Relaxed structures from a DFT study of Na on Zr's site in ZrO2 (P42/nmc)

They can include metastable forms and reference structures, such as a clean host or a free molecule. Learned potentials proposed many of the starting structures, and made any amorphous part.

A periodic cell (NaO40Zr19, charge -2, net moment 1 μB), relaxed in HSE06:
60
Lattice="3.6008 7.2017 -5.2272 3.6008 7.2017 5.2272 7.2017 -3.6008 -5.2272" pbc="T T T"
O 9.869 2.58 -8.108
O 8.204 4.584 -7.528
Zr 6.375 4.502 -6.519
Zr 9.997 4.501 -6.512
O 6.412 2.679 -5.567
O 6.378 6.335 -5.554
O 9.868 2.7 -5.507
O 9.856 6.313 -5.525
O 13.527 9.863 -5.475
O 8.09 8.138 -5.01
O 8.163 0.874 -4.885
O 4.655 4.509 -4.924
O 8.066 4.512 -4.888
O 11.533 8.125 -4.881
Zr 8.165 -0.97 -3.921
Zr 4.381 2.71 -3.944
Zr 8.074 2.704 -3.906
Zr 4.488 6.321 -3.899
Zr 11.684 6.3 -3.932
Zr 8.084 6.364 -3.936
Zr 8.129 9.902 -3.908
Zr 11.711 9.927 -3.922
O 6.371 -0.733 -2.899
O 6.243 2.731 -2.93
O 9.907 2.726 -2.901
O 6.293 6.134 -2.925
O 9.875 6.134 -2.901
O 6.322 10.075 -2.913
O 9.941 10.083 -2.921
O 2.635 2.634 -2.83
O 4.373 8.087 -2.507
O 8.257 8.129 -2.52
O 4.492 0.905 -2.361
O 4.403 4.42 -2.33
O 8.085 4.364 -2.273
O 11.633 8.041 -2.297
O 8.136 11.786 -2.289
O 8.116 1.046 -2.247
Zr 6.222 4.418 -1.433
Na 6.311 8.214 -1.355
Zr 2.714 0.918 -1.323
Zr 6.305 0.901 -1.31
Zr 2.604 4.507 -1.27
Zr 9.89 4.461 -1.327
Zr 9.817 8.069 -1.287
Zr 6.344 11.677 -1.312
O 2.707 2.693 -0.26
O 6.261 2.724 -0.297
O 9.933 6.266 -0.283
O 6.348 6.185 -0.243
O 6.289 10.083 -0.1
O 0.947 0.874 0.219
O 4.52 4.538 0.29
O 8.187 4.5 0.324
O 4.379 8.112 0.303
O 8.237 8.12 0.287
Zr 4.471 6.338 1.332
Zr 8.201 6.341 1.313
O 6.344 6.291 2.222
O 4.515 8.01 2.898
